Relaxed structures: ZnGeO3

In ZnGeO3, one Zn atom in 8 was replaced by Mn or Pt. All runs used one cell of 40 atoms, in which the atoms and the lattice relaxed.

Mn substituting for Zn in ZnGeO3 (R-3), 1 in 8, spin-polarized, relaxed in HSE06:
{"group": "R3", "cell": {"a": 9.939, "c": 13.967}, "sites": [["Ge", "3a", 0, 0, 0.3429], ["Ge", "3a", 0, 0, 0.6544], ["Ge", "9b", 0.1662, 0.3334, 0.6765], ["Ge", "9b", 0.1666, 0.334, 0.991], ["Mn", "3a", 0, 0, 0.8635], ["O", "9b", 0.0069, 0.3191, 0.0768], ["O", "9b", 0.0073, 0.8187, 0.0757], ["O", "9b", 0.0134, 0.854, 0.7405], ["O", "9b", 0.0215, 0.1737, 0.5904], ["O", "9b", 0.0225, 0.6735, 0.591], ["O", "9b", 0.1486, 0.4747, 0.5925], ["O", "9b", 0.1589, 0.0142, 0.2584], ["O", "9b", 0.1738, 0.1516, 0.409], ["Zn", "3a", 0, 0, 0.1318], ["Zn", "9b", 0.001, 0.5008, 0.8686], ["Zn", "9b", 0.0018, 0.5012, 0.1321]]}

Mn substituting for Zn in ZnGeO3 (R-3), 1 in 8, spin-polarized, relaxed in PBEsol:
{"group": "R3", "cell": {"a": 9.976, "c": 13.889}, "sites": [["Ge", "3a", 0, 0, 0.3435], ["Ge", "3a", 0, 0, 0.6538], ["Ge", "9b", 0.1662, 0.3334, 0.6771], ["Ge", "9b", 0.1668, 0.334, 0.9904], ["Mn", "3a", 0, 0, 0.8646], ["O", "9b", 0.0076, 0.3199, 0.0779], ["O", "9b", 0.0079, 0.8193, 0.077], ["O", "9b", 0.0131, 0.8543, 0.7419], ["O", "9b", 0.0213, 0.1745, 0.5891], ["O", "9b", 0.0225, 0.6742, 0.5897], ["O", "9b", 0.1502, 0.476, 0.5912], ["O", "9b", 0.1583, 0.0136, 0.257], ["O", "9b", 0.1744, 0.1525, 0.4102], ["Zn", "3a", 0, 0, 0.1316], ["Zn", "9b", 0.0009, 0.5008, 0.8686], ["Zn", "9b", 0.0011, 0.501, 0.1319]]}

Mn substituting for Zn in ZnGeO3 (R-3), 1 in 8, spin-polarized, relaxed in r2SCAN:
{"group": "R3", "cell": {"a": 9.947, "c": 13.917}, "sites": [["Ge", "3a", 0, 0, 0.3433], ["Ge", "3a", 0, 0, 0.6539], ["Ge", "9b", 0.1662, 0.3334, 0.6769], ["Ge", "9b", 0.1667, 0.334, 0.9907], ["Mn", "3a", 0, 0, 0.8635], ["O", "9b", 0.007, 0.3196, 0.0774], ["O", "9b", 0.0074, 0.8191, 0.0763], ["O", "9b", 0.0131, 0.8538, 0.741], ["O", "9b", 0.0213, 0.1739, 0.5897], ["O", "9b", 0.0224, 0.6736, 0.5904], ["O", "9b", 0.149, 0.475, 0.592], ["O", "9b", 0.1587, 0.0138, 0.2578], ["O", "9b", 0.174, 0.152, 0.4096], ["Zn", "3a", 0, 0, 0.1323], ["Zn", "9b", 0.001, 0.5008, 0.8681], ["Zn", "9b", 0.0016, 0.5012, 0.1325]]}

Mn substituting for Zn in ZnGeO3 (R-3), 1 in 8, spin-polarized, relaxed in r2SCAN+rVV10:
{"group": "R3", "cell": {"a": 9.929, "c": 13.85}, "sites": [["Ge", "3a", 0, 0, 0.3437], ["Ge", "3a", 0, 0, 0.6537], ["Ge", "9b", 0.1662, 0.3333, 0.6771], ["Ge", "9b", 0.1667, 0.3341, 0.9904], ["Mn", "3a", 0, 0, 0.8637], ["O", "9b", 0.0071, 0.3196, 0.0777], ["O", "9b", 0.0075, 0.8192, 0.0766], ["O", "9b", 0.013, 0.8537, 0.7413], ["O", "9b", 0.0213, 0.174, 0.5894], ["O", "9b", 0.0224, 0.6737, 0.5901], ["O", "9b", 0.1489, 0.4748, 0.5916], ["O", "9b", 0.1586, 0.0137, 0.2575], ["O", "9b", 0.1741, 0.1521, 0.4099], ["Zn", "3a", 0, 0, 0.1326], ["Zn", "9b", 0.0009, 0.5008, 0.8679], ["Zn", "9b", 0.0014, 0.5011, 0.1327]]}

Pt substituting for Zn in ZnGeO3 (R-3), 1 in 8, spin-polarized, relaxed in HSE06:
{"group": "R3", "cell": {"a": 9.954, "c": 14.079}, "sites": [["Ge", "3a", 0, 0, 0.3426], ["Ge", "3a", 0, 0, 0.6501], ["Ge", "9b", 0.1668, 0.3343, 0.6766], ["Ge", "9b", 0.1673, 0.3348, 0.9929], ["O", "9b", 0.0053, 0.3191, 0.0776], ["O", "9b", 0.0075, 0.8182, 0.0765], ["O", "9b", 0.0095, 0.85, 0.7358], ["O", "9b", 0.0221, 0.1746, 0.5886], ["O", "9b", 0.023, 0.6728, 0.5917], ["O", "9b", 0.1453, 0.4721, 0.5953], ["O", "9b", 0.1588, 0.0143, 0.2595], ["O", "9b", 0.1735, 0.151, 0.4091], ["Pt", "3a", 0, 0, 0.8565], ["Zn", "3a", 0, 0, 0.1303], ["Zn", "9b", 0.0026, 0.5021, 0.8701], ["Zn", "9b", 0.0033, 0.5018, 0.1332]]}

Pt substituting for Zn in ZnGeO3 (R-3), 1 in 8, spin-polarized, relaxed in PBEsol:
{"group": "R3", "cell": {"a": 9.998, "c": 13.999}, "sites": [["Ge", "3a", 0, 0, 0.3432], ["Ge", "3a", 0, 0, 0.649], ["Ge", "9b", 0.1668, 0.3346, 0.6774], ["Ge", "9b", 0.1673, 0.8324, 0.9923], ["O", "9b", 0.0062, 0.3198, 0.0787], ["O", "9b", 0.0082, 0.8191, 0.0779], ["O", "9b", 0.0083, 0.8497, 0.7372], ["O", "9b", 0.0219, 0.1755, 0.5875], ["O", "9b", 0.0229, 0.6737, 0.5906], ["O", "9b", 0.1465, 0.4729, 0.5937], ["O", "9b", 0.1583, 0.0138, 0.258], ["O", "9b", 0.174, 0.1517, 0.4104], ["Pt", "3a", 0, 0, 0.8561], ["Zn", "3a", 0, 0, 0.1305], ["Zn", "9b", 0.0028, 0.5024, 0.87], ["Zn", "9b", 0.0035, 0.5017, 0.1333]]}

Pt substituting for Zn in ZnGeO3 (R-3), 1 in 8, spin-polarized, relaxed in r2SCAN:
{"group": "R3", "cell": {"a": 9.965, "c": 14.034}, "sites": [["Ge", "3a", 0, 0, 0.3431], ["Ge", "3a", 0, 0, 0.6495], ["Ge", "9b", 0.1667, 0.3343, 0.677], ["Ge", "9b", 0.1675, 0.3351, 0.9926], ["O", "9b", 0.0055, 0.3196, 0.0784], ["O", "9b", 0.0076, 0.8189, 0.0769], ["O", "9b", 0.0087, 0.8492, 0.7359], ["O", "9b", 0.0218, 0.1746, 0.5879], ["O", "9b", 0.0229, 0.6729, 0.5909], ["O", "9b", 0.1444, 0.4711, 0.5946], ["O", "9b", 0.1585, 0.0138, 0.2589], ["O", "9b", 0.1737, 0.1515, 0.4097], ["Pt", "3a", 0, 0, 0.8571], ["Zn", "3a", 0, 0, 0.1313], ["Zn", "9b", 0.0025, 0.5021, 0.8696], ["Zn", "9b", 0.0031, 0.5017, 0.1338]]}

Pt substituting for Zn in ZnGeO3 (R-3), 1 in 8, spin-polarized, relaxed in r2SCAN+rVV10:
{"group": "R3", "cell": {"a": 9.946, "c": 13.962}, "sites": [["Ge", "3a", 0, 0, 0.3434], ["Ge", "3a", 0, 0, 0.6494], ["Ge", "9b", 0.1666, 0.3342, 0.6773], ["Ge", "9b", 0.1676, 0.3352, 0.9923], ["O", "9b", 0.0057, 0.3196, 0.0787], ["O", "9b", 0.0077, 0.819, 0.0771], ["O", "9b", 0.0085, 0.849, 0.7361], ["O", "9b", 0.0218, 0.1747, 0.5877], ["O", "9b", 0.023, 0.6729, 0.5905], ["O", "9b", 0.1441, 0.4706, 0.5941], ["O", "9b", 0.1583, 0.0136, 0.2586], ["O", "9b", 0.1738, 0.1515, 0.4101], ["Pt", "3a", 0, 0, 0.8574], ["Zn", "3a", 0, 0, 0.1317], ["Zn", "9b", 0.0024, 0.502, 0.8693], ["Zn", "9b", 0.003, 0.5017, 0.1341]]}
